Orthorhombic Ru3PtNi2 from first principles

Ru3PtNi2 was derived from Fe3PtNi2 (Pmma; itself made from NiFe by substitution) by replacing Fe by Ru.

How was it computed?
The geometry is from PBEsol (our DFT code, 420 eV cutoff) under symmetry constraints. Single-point runs followed with the hybrid HSE06 (our DFT code) and the hybrid HSEsol (our DFT code). Values from the machine-learned potential SevenNet-0 follow a separate relaxation.

Computing times, on virtual CPUs of a shared Intel Xeon server
Method | k-points | One run
PBEsol (our DFT code) | 9×9×3 | 2.4 min on 1 CPU
rSCAN (VASP) | 9×9×3 | not given
TM (VASP) | 9×9×3 | not given
HSE06 (our DFT code) | 9×9×3 | 5.3 min on 16 CPUs
HSEsol (our DFT code) | 9×9×3 | 5.5 min on 16 CPUs
SevenNet-0 | n/a | under 1 s on 1 CPU
PBEsol+DMFT (w2dynamics) | 10×10×4 | not given
One run is the wall time to compute the 12-atom cell from scratch, at fixed geometry with those k-points, plus any analysis of its bands, orbitals and charges, which differs between methods. DMFT's k-points and times are for primitive cells, which can have fewer atoms, and one run covers its bands and all the iterations of its loop.

The properties listed below are for a state with no moment on Ni. HSE06 tends to make a metal's bands too wide and its moments too large, so a GGA is often nearer to measurement. HSEsol tends to make a metal's bands too wide and its moments too large, so a GGA is often nearer to measurement. HSEsol is HSE06's screened hybrid on PBEsol in place of PBE. The density of states is a broadened average over interpolated bands, and can be 20% or more from the value at the Fermi level itself.

Where are the atoms?
The crystal is orthorhombic (Pmma). Its primitive cell in fractional coordinates:
a, b, c = 3.704, 3.748, 11.008 Å; α, β, γ = 90°, 90°, 90°
Ru 0.75 0 0.9186
Ru 0.25 0 0.0814
Ru 0.75 0 0.2392
Ru 0.25 0 0.4114
Ru 0.75 0 0.5886
Ru 0.25 0 0.7608
Ni 0.75 0.5 0.079
Ni 0.25 0.5 0.2425
Ni 0.75 0.5 0.7575
Ni 0.25 0.5 0.921
Pt 0.75 0.5 0.4101
Pt 0.25 0.5 0.5899

What is known of its stability?
At 0 K, SevenNet-0 finds no imaginary vibration in a supercell of 48 atoms. In PBEsol it is unstable against its elements.

What does the calculation predict?
Formation energy (eV/atom): PBEsol gives 0.156, SevenNet-0 gives 0.103
Volume per atom (Å³): PBEsol gives 12.73, SevenNet-0 gives 13.36
Bulk modulus (GPa): SevenNet-0 gives 235
Density of states within 0.4 eV of E_F (states/eV per atom): PBEsol gives 1.45, HSE06 gives 0.90, HSEsol gives 0.90

It has no band gap in PBEsol, and the states at the Fermi level are mainly Ru d and Ni d. It has none in HSE06 or HSEsol either. Dynamical mean-field theory (PBEsol+DMFT in w2dynamics; U = 8.5 eV and J = 0.93 eV on Ni d; U = 4.7 eV and J = 0.62 eV on Ru d) describes the paramagnet at 600 K. Such results depend on U and J. The paramagnet is a Fermi liquid. It has a mass enhancement of 1.4 and no large unscreened d moment.